Computed properties of Mo5WSi2 (P-4m2)

This crystal was derived from Mo3Si (Pm-3n) by replacing 16.7% of the Mo by W in an ordered pattern.

Structure relaxed by r2SCAN in our DFT code. Relaxed separately: the hybrid HSE06 (our DFT code) and PBEsol (our DFT code).

Computing times, on virtual CPUs of a shared AMD EPYC server
Method | k-points | One run
r2SCAN (our DFT code) | 8×8×8 | 85 s on 1 CPU
PBEsol (our DFT code) | 8×8×8 | 48 s on 1 CPU
r2SCAN-L (VASP) | 8×8×8 | not given
MS2 (VASP) | 8×8×8 | not given
HSE06 (our DFT code) | 7×7×7 | 67 s on 6 CPUs
RPA@r2SCAN (VASP) | n/a | not given
One run is the wall time to compute the 8-atom cell from scratch, at fixed geometry with those k-points, plus any analysis of its bands, orbitals and charges, which differs between methods. The RPA's time for a cell covers about twenty starts of its program, on the primitive cell and several k-meshes, which count as one run.

HSE06 tends to make a metal's bands too wide and its moments too large, so a GGA is often nearer to measurement. The density of states is a broadened average over interpolated bands, and can be 20% or more from the value at the Fermi level itself.

The crystal is tetragonal (P-4m2). Its primitive cell in JSON:
{"lattice_angstrom": [[4.9093, 0.0, 0.0], [0.0, 4.88, 0.0], [0.0, 0.0, 4.88]], "species": ["Si", "Si", "W", "Mo", "Mo", "Mo", "Mo", "Mo"], "fractional": [[0.9988, 0.0, 0.0], [0.5012, 0.5, 0.5], [0.25, 0.0, 0.5], [0.75, 0.0, 0.5], [0.4989, 0.7499, 0.0], [0.4989, 0.2501, 0.0], [0.0011, 0.5, 0.7501], [0.0011, 0.5, 0.2499]]}

Property | Method and value
Formation energy (eV/atom) | r2SCAN gives −0.286, HSE06 gives −0.293, PBEsol gives −0.329
Volume per atom (Å³) | r2SCAN gives 14.61, HSE06 gives 14.41, PBEsol gives 14.42
Bulk modulus (GPa) | r2SCAN gives 270, HSE06 gives 283, PBEsol gives 273
Density of states within 0.4 eV of E_F (states/eV per atom) | r2SCAN gives 0.45, HSE06 gives 0.36, PBEsol gives 0.47
Shear modulus (GPa) | r2SCAN gives 143, HSE06 gives 151, PBEsol gives 141

It has no band gap in r2SCAN, and the states at the Fermi level are mainly Mo d. It has none in HSE06 either.

At 0 K, PBEsol finds no imaginary vibration at the zone centre. The RPA's numerical error is about 5 meV per atom in a crystal with a clear gap and 15 in one without, or at times three times that, so it doesn't resolve smaller differences. Between two structures, the frozen 4f shell of W can add up to 5 meV per atom for each 1% by which their volumes differ. In RPA@r2SCAN (VASP), at the r2SCAN geometry, this crystal's formation energy from the elements is −0.241 eV/atom, and its energy of mixing from Mo3Si and W3Si in the Pm-3n structure is −4.2 meV/atom.